Relaxed structures: Fe5Al3

Biaxial strain was applied to Fe5Al3 in the (001) plane. Positive strain is tensile. The atoms and the rest of the lattice relaxed, so that the only stress is the imposed one.

Fe5Al3 (Im-3m), spin-polarized, relaxed in PBEsol (VASP):
{"group": "Im-3m", "cell": {"a": 5.632}, "sites": [["Al", "6b", 0, 0, 0.5], ["Fe", "2a", 0, 0, 0], ["Fe", "8c", 0.25, 0.25, 0.25]]}

Fe5Al3 (Im-3m), spin-polarized, relaxed in LDA (our DFT code):
{"group": "Im-3m", "cell": {"a": 5.572}, "sites": [["Al", "6b", 0, 0, 0.5], ["Fe", "2a", 0, 0, 0], ["Fe", "8c", 0.25, 0.25, 0.25]]}

Fe5Al3 (Im-3m), -1% biaxial strain in the (001) plane, spin-polarized, relaxed in PBEsol (VASP):
{"group": "I4/mmm", "cell": {"a": 5.576, "c": 5.69}, "sites": [["Al", "2b", 0, 0, 0.5], ["Al", "4c", 0, 0.5, 0], ["Fe", "2a", 0, 0, 0], ["Fe", "8f", 0.25, 0.25, 0.25]]}

Fe5Al3 (Im-3m), -1% biaxial strain in the (001) plane, spin-polarized, relaxed in LDA (our DFT code):
{"group": "I4/mmm", "cell": {"a": 5.516, "c": 5.629}, "sites": [["Al", "2b", 0, 0, 0.5], ["Al", "4c", 0, 0.5, 0], ["Fe", "2a", 0, 0, 0], ["Fe", "8f", 0.25, 0.25, 0.25]]}

Fe5Al3 (Im-3m), -1% biaxial strain in the (001) plane, spin-polarized, relaxed in r2SCAN (our DFT code) (doubtful):
{"group": "I4/mmm", "cell": {"a": 5.786, "c": 6.089}, "sites": [["Al", "2b", 0, 0, 0.5], ["Al", "4c", 0, 0.5, 0], ["Fe", "2a", 0, 0, 0], ["Fe", "8f", 0.25, 0.25, 0.25]]}

Fe5Al3 (Im-3m), +1% biaxial strain in the (001) plane, spin-polarized, relaxed in PBEsol (VASP):
{"group": "I4/mmm", "cell": {"a": 5.688, "c": 5.578}, "sites": [["Al", "2b", 0, 0, 0.5], ["Al", "4c", 0, 0.5, 0], ["Fe", "2a", 0, 0, 0], ["Fe", "8f", 0.25, 0.25, 0.25]]}

Fe5Al3 (Im-3m), +1% biaxial strain in the (001) plane, spin-polarized, relaxed in LDA (our DFT code):
{"group": "I4/mmm", "cell": {"a": 5.628, "c": 5.519}, "sites": [["Al", "2b", 0, 0, 0.5], ["Al", "4c", 0, 0.5, 0], ["Fe", "2a", 0, 0, 0], ["Fe", "8f", 0.25, 0.25, 0.25]]}

Fe5Al3 (Im-3m), +1% biaxial strain in the (001) plane, spin-polarized, relaxed in r2SCAN (our DFT code) (doubtful):
{"group": "I4/mmm", "cell": {"a": 5.903, "c": 5.609}, "sites": [["Al", "2b", 0, 0, 0.5], ["Al", "4c", 0, 0.5, 0], ["Fe", "2a", 0, 0, 0], ["Fe", "8f", 0.25, 0.25, 0.25]]}

Fe5Al3 (Im-3m), +2% biaxial strain in the (001) plane, spin-polarized, relaxed in PBEsol (VASP):
{"group": "I4/mmm", "cell": {"a": 5.745, "c": 5.528}, "sites": [["Al", "2b", 0, 0, 0.5], ["Al", "4c", 0, 0.5, 0], ["Fe", "2a", 0, 0, 0], ["Fe", "8f", 0.25, 0.25, 0.25]]}

Fe5Al3 (Im-3m), +2% biaxial strain in the (001) plane, spin-polarized, relaxed in LDA (our DFT code):
{"group": "I4/mmm", "cell": {"a": 5.683, "c": 5.469}, "sites": [["Al", "2b", 0, 0, 0.5], ["Al", "4c", 0, 0.5, 0], ["Fe", "2a", 0, 0, 0], ["Fe", "8f", 0.25, 0.25, 0.25]]}

Fe5Al3 (Im-3m), +2% biaxial strain in the (001) plane, spin-polarized, relaxed in r2SCAN (our DFT code) (doubtful):
{"group": "I4/mmm", "cell": {"a": 5.962, "c": 5.509}, "sites": [["Al", "2b", 0, 0, 0.5], ["Al", "4c", 0, 0.5, 0], ["Fe", "2a", 0, 0, 0], ["Fe", "8f", 0.25, 0.25, 0.25]]}

Fe5Al3 (Im-3m), +2% biaxial strain in the (001) plane, other dimensions held, spin-polarized, relaxed in PBEsol (VASP):
{"group": "I4/mmm", "cell": {"a": 5.745, "c": 5.632}, "sites": [["Al", "2b", 0, 0, 0.5], ["Al", "4c", 0, 0.5, 0], ["Fe", "2a", 0, 0, 0], ["Fe", "8f", 0.25, 0.25, 0.25]]}

Fe5Al3 (Im-3m), +2% biaxial strain in the (001) plane, other dimensions held, spin-polarized, relaxed in LDA (our DFT code):
{"group": "I4/mmm", "cell": {"a": 5.683, "c": 5.572}, "sites": [["Al", "2b", 0, 0, 0.5], ["Al", "4c", 0, 0.5, 0], ["Fe", "2a", 0, 0, 0], ["Fe", "8f", 0.25, 0.25, 0.25]]}

Fe5Al3 (Im-3m), +2% biaxial strain in the (001) plane, other dimensions held, spin-polarized, relaxed in r2SCAN (our DFT code) (doubtful):
{"group": "I4/mmm", "cell": {"a": 5.962, "c": 5.845}, "sites": [["Al", "2b", 0, 0, 0.5], ["Al", "4c", 0, 0.5, 0], ["Fe", "2a", 0, 0, 0], ["Fe", "8f", 0.25, 0.25, 0.25]]}
